Relaxed structures from a DFT study of Sc on Si's site in Si (Fd-3m)

They can include metastable forms, forms that only their symmetry keeps from distorting, and reference structures, such as a clean host or a free molecule. Many lattices were held, and may come from another functional.

A supercell with the defect (1 Sc and 63 Si atoms, charge -1), relaxed in r2SCAN:
64
Lattice="0 0 10.8796 0 -10.8796 0 10.8796 0 0" pbc="T T T"
Si 3.406 -7.467 0.648
Si 3.436 -2.077 0.611
Si 8.826 -2.046 0.648
Si 6.131 -10.203 0.686
Si 8.871 -7.512 0.703
Si 0.683 -4.771 0.686
Si 6.157 -4.798 0.699
Sc 1.1 -10.619 1.102
Si 4.769 -8.812 2.016
Si 2.043 -6.136 2.045
Si 4.773 -3.414 2.011
Si 10.171 -3.41 2.016
Si 7.495 -0.684 2.046
Si 10.226 -8.866 2.051
Si 7.511 -6.152 2.051
Si 2.678 -1.319 2.682
Si 8.826 -10.166 3.408
Si 3.437 -10.128 3.439
Si 0.645 -7.467 3.408
Si 6.122 -7.482 3.415
Si 8.841 -4.763 3.415
Si 3.384 -4.742 3.387
Si 0.607 -2.078 3.439
Si 6.101 -2.025 3.387
Si 2.013 -8.812 4.771
Si 7.468 -8.847 4.788
Si 4.748 -6.107 4.75
Si 10.206 -6.109 4.788
Si 2.009 -3.414 4.775
Si 7.466 -3.389 4.75
Si 10.171 -0.654 4.772
Si 4.773 -0.65 4.775
Si 0.683 -10.203 6.133
Si 3.412 -7.482 6.125
Si 8.844 -7.484 6.128
Si 6.117 -4.757 6.119
Si 8.841 -2.053 6.125
Si 3.384 -2.025 6.104
Si 6.157 -10.217 6.159
Si 0.697 -4.798 6.159
Si 4.785 -8.847 7.47
Si 10.204 -8.845 7.499
Si 2.048 -6.152 7.514
Si 7.481 -6.122 7.484
Si 4.748 -3.389 7.468
Si 10.206 -3.426 7.47
Si 2.043 -0.684 7.498
Si 7.511 -0.689 7.514
Si 3.406 -10.166 8.829
Si 6.126 -7.484 8.846
Si 3.412 -4.763 8.843
Si 8.844 -4.767 8.846
Si 6.122 -2.053 8.843
Si 0.645 -2.046 8.829
Si 8.871 -10.221 8.874
Si 0.701 -7.512 8.874
Si 2.049 -8.866 10.228
Si 7.497 -8.845 10.207
Si 4.785 -6.109 10.209
Si 10.204 -6.137 10.207
Si 2.013 -3.41 10.173
Si 7.468 -3.426 10.209
Si 4.769 -0.654 10.174
Si 10.226 -0.69 10.228

A supercell with the defect (1 Sc and 215 Si atoms, charge -1), relaxed in r2SCAN:
216
Lattice="0 0 16.3194 0 -16.3194 0 16.3194 0 0" pbc="T T T"
Sc 0.71 -15.669 0.657
Si 6.123 -15.642 0.684
Si 11.565 -15.643 0.683
Si 3.443 -12.883 0.677
Si 8.844 -12.923 0.683
Si 14.251 -12.891 0.697
Si 0.684 -10.205 0.683
Si 6.147 -10.18 0.683
Si 11.544 -10.184 0.684
Si 3.404 -7.483 0.683
Si 8.844 -7.485 0.684
Si 14.283 -7.484 0.683
Si 0.683 -4.763 0.684
Si 6.146 -4.786 0.684
Si 11.54 -4.787 0.683
Si 3.44 -2.08 0.697
Si 14.243 -2.083 0.677
Si 8.843 -2.044 0.683
Si 4.761 -14.284 2.043
Si 10.204 -14.282 2.044
Si 2.04 -11.566 2.044
Si 7.485 -11.56 2.045
Si 12.896 -11.536 2.035
Si 4.765 -8.841 2.045
Si 10.194 -8.834 2.045
Si 15.642 -8.844 2.044
Si 2.043 -6.122 2.045
Si 7.494 -6.134 2.046
Si 12.92 -6.125 2.045
Si 4.794 -3.434 2.035
Si 10.201 -3.405 2.045
Si 15.644 -3.401 2.043
Si 7.483 -0.683 2.045
Si 12.926 -0.681 2.044
Si 15.524 -14.165 2.162
Si 2.185 -0.825 2.195
Si 3.443 -15.65 3.444
Si 8.844 -15.643 3.404
Si 14.251 -15.63 3.435
Si 0.67 -12.891 3.435
Si 6.123 -12.925 3.401
Si 11.565 -12.923 3.404
Si 3.401 -10.204 3.401
Si 8.844 -10.203 3.405
Si 14.283 -10.205 3.404
Si 0.683 -7.484 3.404
Si 6.124 -7.483 3.405
Si 11.563 -7.484 3.405
Si 3.404 -4.762 3.404
Si 8.843 -4.764 3.405
Si 14.285 -4.763 3.401
Si 0.691 -2.083 3.444
Si 6.122 -2.044 3.404
Si 11.564 -2.041 3.401
Si 2.041 -14.282 4.76
Si 7.485 -14.282 4.766
Si 12.896 -14.291 4.791
Si 4.761 -11.564 4.762
Si 10.204 -11.563 4.763
Si 15.651 -11.536 4.79
Si 2.044 -8.841 4.766
Si 7.482 -8.844 4.764
Si 12.923 -8.844 4.763
Si 4.763 -6.122 4.764
Si 10.204 -6.122 4.764
Si 15.642 -6.125 4.766
Si 2.034 -3.435 4.796
Si 7.482 -3.403 4.764
Si 12.924 -3.401 4.762
Si 4.795 -0.674 4.796
Si 10.201 -0.684 4.766
Si 15.642 -0.681 4.76
Si 0.684 -15.643 6.122
Si 6.147 -15.643 6.146
Si 11.544 -15.643 6.143
Si 3.401 -12.926 6.122
Si 8.844 -12.921 6.123
Si 14.283 -12.923 6.121
Si 0.683 -10.184 6.143
Si 6.122 -10.205 6.122
Si 11.564 -10.204 6.122
Si 3.405 -7.483 6.124
Si 8.843 -7.483 6.123
Si 14.281 -7.484 6.123
Si 0.684 -4.787 6.146
Si 6.123 -4.763 6.123
Si 11.564 -4.762 6.122
Si 3.404 -2.044 6.123
Si 8.843 -2.045 6.124
Si 14.286 -2.041 6.122
Si 4.765 -14.282 7.485
Si 10.194 -14.281 7.492
Si 15.642 -14.282 7.482
Si 2.044 -11.56 7.485
Si 7.482 -11.562 7.482
Si 12.923 -11.563 7.482
Si 4.764 -8.844 7.483
Si 10.203 -8.843 7.483
Si 15.641 -8.834 7.492
Si 2.046 -6.134 7.495
Si 7.482 -6.122 7.483
Si 12.922 -6.122 7.482
Si 4.763 -3.403 7.483
Si 10.204 -3.404 7.483
Si 15.642 -3.405 7.485
Si 2.043 -0.683 7.483
Si 7.494 -0.686 7.495
Si 12.92 -0.684 7.485
Si 3.404 -15.643 8.843
Si 8.844 -15.642 8.842
Si 14.282 -15.643 8.843
Si 0.683 -12.923 8.843
Si 6.124 -12.921 8.843
Si 11.563 -12.921 8.842
Si 3.405 -10.203 8.843
Si 8.843 -10.203 8.843
Si 14.281 -10.203 8.842
Si 0.683 -7.485 8.842
Si 6.123 -7.483 8.843
Si 11.563 -7.483 8.843
Si 3.405 -4.763 8.844
Si 8.843 -4.763 8.843
Si 14.281 -4.764 8.843
Si 0.683 -2.044 8.843
Si 6.123 -2.045 8.844
Si 11.563 -2.045 8.843
Si 2.043 -14.281 10.204
Si 7.494 -14.281 10.192
Si 12.92 -14.282 10.201
Si 4.763 -11.563 10.204
Si 10.204 -11.562 10.204
Si 15.642 -11.56 10.201
Si 2.046 -8.831 10.193
Si 7.482 -8.843 10.204
Si 12.922 -8.844 10.204
Si 4.764 -6.121 10.205
Si 10.203 -6.122 10.204
Si 15.641 -6.134 10.192
Si 2.043 -3.404 10.203
Si 7.481 -3.404 10.205
Si 12.923 -3.403 10.204
Si 4.764 -0.683 10.203
Si 10.191 -0.686 10.193
Si 15.641 -0.683 10.204
Si 6.146 -15.642 11.54
Si 11.54 -15.643 11.54
Si 0.684 -10.18 11.539
Si 0.683 -4.786 11.54
Si 0.683 -15.642 11.563
Si 3.404 -12.922 11.564
Si 8.843 -12.921 11.562
Si 14.285 -12.925 11.564
Si 6.123 -10.203 11.563
Si 11.565 -10.205 11.564
Si 3.405 -7.482 11.563
Si 8.843 -7.483 11.563
Si 14.281 -7.483 11.562
Si 6.121 -4.761 11.565
Si 11.563 -4.763 11.563
Si 3.399 -2.039 11.566
Si 8.842 -2.045 11.563
Si 14.282 -2.044 11.564
Si 4.794 -14.292 12.892
Si 10.201 -14.282 12.921
Si 15.644 -14.284 12.926
Si 7.482 -11.562 12.923
Si 12.924 -11.564 12.926
Si 2.034 -11.531 12.892
Si 4.763 -8.843 12.924
Si 10.203 -8.844 12.922
Si 15.642 -8.841 12.921
Si 2.043 -6.123 12.922
Si 7.481 -6.121 12.922
Si 12.922 -6.122 12.923
Si 4.76 -3.4 12.927
Si 10.203 -3.403 12.924
Si 15.651 -3.434 12.892
Si 2.039 -0.679 12.929
Si 7.483 -0.683 12.922
Si 12.891 -0.674 12.892
Si 14.243 -15.65 14.243
Si 3.44 -15.629 14.246
Si 0.691 -12.883 14.243
Si 0.67 -2.08 14.246
Si 8.843 -15.643 14.282
Si 6.122 -12.922 14.282
Si 11.564 -12.926 14.286
Si 3.404 -10.204 14.282
Si 8.843 -10.203 14.281
Si 14.286 -10.204 14.286
Si 0.683 -7.483 14.282
Si 6.123 -7.482 14.281
Si 11.563 -7.483 14.281
Si 3.399 -4.76 14.287
Si 8.842 -4.763 14.281
Si 14.282 -4.762 14.282
Si 6.12 -2.039 14.287
Si 11.564 -2.044 14.282
Si 2.185 -14.131 15.501
Si 15.491 -0.825 15.501
Si 7.482 -14.281 15.643
Si 12.926 -14.282 15.646
Si 10.201 -11.56 15.642
Si 15.642 -11.566 15.646
Si 2.043 -8.843 15.643
Si 7.493 -8.831 15.641
Si 12.92 -8.841 15.642
Si 4.764 -6.123 15.643
Si 10.191 -6.134 15.641
Si 15.641 -6.122 15.643
Si 2.039 -3.398 15.647
Si 7.483 -3.404 15.643
Si 4.758 -0.679 15.647
Si 10.203 -0.683 15.643
Si 4.795 -11.531 15.652
Si 12.891 -3.435 15.652

A supercell with the defect (1 Sc and 63 Si atoms, charge -1), relaxed in HSE06 with r2SCAN's correction to the forces for the k-mesh:
64
Lattice="0 0 10.8634 0 -10.8634 0 10.8634 0 0" pbc="T T T"
Si 3.389 -7.448 0.63
Si 3.414 -2.056 0.59
Si 8.806 -2.031 0.63
Si 6.114 -10.179 0.671
Si 8.858 -7.5 0.691
Si 0.674 -4.756 0.671
Si 6.142 -4.784 0.684
Sc 1.141 -10.646 1.139
Si 10.223 -8.865 2.022
Si 4.752 -8.784 1.999
Si 2.029 -6.118 2.031
Si 7.495 -6.137 2.037
Si 4.753 -3.395 1.994
Si 10.142 -3.394 1.999
Si 7.476 -0.671 2.031
Si 2.739 -1.381 2.741
Si 3.414 -10.098 3.412
Si 8.806 -10.137 3.387
Si 6.104 -7.46 3.397
Si 0.632 -7.448 3.387
Si 3.368 -4.722 3.366
Si 8.818 -4.746 3.397
Si 0.592 -2.056 3.412
Si 6.08 -2.01 3.366
Si 4.728 -6.084 4.73
Si 7.442 -3.37 4.73
Si 1.997 -8.784 4.754
Si 7.447 -8.821 4.769
Si 10.178 -6.089 4.769
Si 1.992 -3.395 4.755
Si 4.753 -0.634 4.755
Si 10.142 -0.639 4.754
Si 0.674 -10.179 6.112
Si 6.142 -10.191 6.14
Si 3.399 -7.46 6.102
Si 8.822 -7.464 6.107
Si 0.686 -4.784 6.14
Si 6.098 -4.74 6.096
Si 3.368 -2.01 6.078
Si 8.818 -2.041 6.102
Si 4.767 -8.821 7.449
Si 4.728 -3.37 7.444
Si 10.178 -3.409 7.449
Si 10.178 -8.82 7.479
Si 2.035 -6.137 7.497
Si 7.458 -6.1 7.46
Si 2.029 -0.671 7.478
Si 7.495 -0.677 7.497
Si 3.389 -10.137 8.804
Si 6.109 -7.464 8.82
Si 8.822 -4.751 8.82
Si 3.399 -4.746 8.816
Si 0.632 -2.031 8.804
Si 6.104 -2.041 8.816
Si 8.858 -10.199 8.856
Si 0.693 -7.5 8.856
Si 1.997 -3.394 10.144
Si 4.752 -0.639 10.144
Si 2.02 -8.865 10.225
Si 7.477 -8.82 10.18
Si 4.767 -6.089 10.181
Si 10.178 -6.119 10.18
Si 7.447 -3.409 10.181
Si 10.223 -0.662 10.225

A supercell with the defect (1 Sc and 63 Si atoms, charge -1), relaxed in PBEsol with r2SCAN's correction to the forces for the k-mesh:
64
Lattice="0 0 10.8716 0 -10.8716 0 10.8716 0 0" pbc="T T T"
Si 3.375 -7.466 0.619
Si 3.394 -2.035 0.588
Si 8.825 -2.016 0.619
Si 6.121 -10.188 0.673
Si 8.871 -7.512 0.689
Si 0.675 -4.763 0.673
Si 6.144 -4.785 0.682
Sc 1.212 -10.725 1.21
Si 10.269 -8.91 1.969
Si 4.752 -8.788 1.991
Si 2.03 -6.13 2.032
Si 7.503 -6.144 2.038
Si 4.748 -3.389 1.995
Si 10.147 -3.393 1.991
Si 7.489 -0.672 2.032
Si 2.82 -1.461 2.821
Si 3.394 -10.103 3.392
Si 8.825 -10.133 3.373
Si 0.621 -7.466 3.373
Si 6.104 -7.465 3.397
Si 3.368 -4.727 3.366
Si 8.823 -4.745 3.397
Si 0.59 -2.035 3.392
Si 6.086 -2.009 3.366
Si 4.729 -6.087 4.731
Si 1.993 -3.389 4.75
Si 7.446 -3.37 4.731
Si 4.748 -0.634 4.75
Si 1.989 -8.788 4.754
Si 7.454 -8.826 4.764
Si 10.185 -6.095 4.764
Si 10.147 -0.63 4.754
Si 0.675 -10.188 6.12
Si 6.144 -10.197 6.142
Si 3.398 -7.465 6.102
Si 8.825 -7.466 6.107
Si 0.684 -4.785 6.142
Si 6.1 -4.741 6.099
Si 3.368 -2.009 6.084
Si 8.823 -2.039 6.102
Si 4.729 -3.37 7.448
Si 4.762 -8.826 7.456
Si 10.183 -8.824 7.481
Si 2.036 -6.144 7.505
Si 7.462 -6.103 7.464
Si 10.185 -3.403 7.456
Si 2.03 -0.672 7.491
Si 7.503 -0.677 7.505
Si 3.375 -10.133 8.824
Si 6.109 -7.466 8.823
Si 3.398 -4.745 8.822
Si 8.825 -4.75 8.823
Si 0.621 -2.016 8.824
Si 6.104 -2.039 8.822
Si 8.871 -10.203 8.869
Si 0.691 -7.512 8.869
Si 1.989 -3.393 10.149
Si 4.752 -0.63 10.149
Si 7.48 -8.824 10.185
Si 4.762 -6.095 10.187
Si 10.183 -6.121 10.185
Si 7.454 -3.403 10.187
Si 1.968 -8.91 10.271
Si 10.269 -0.609 10.271
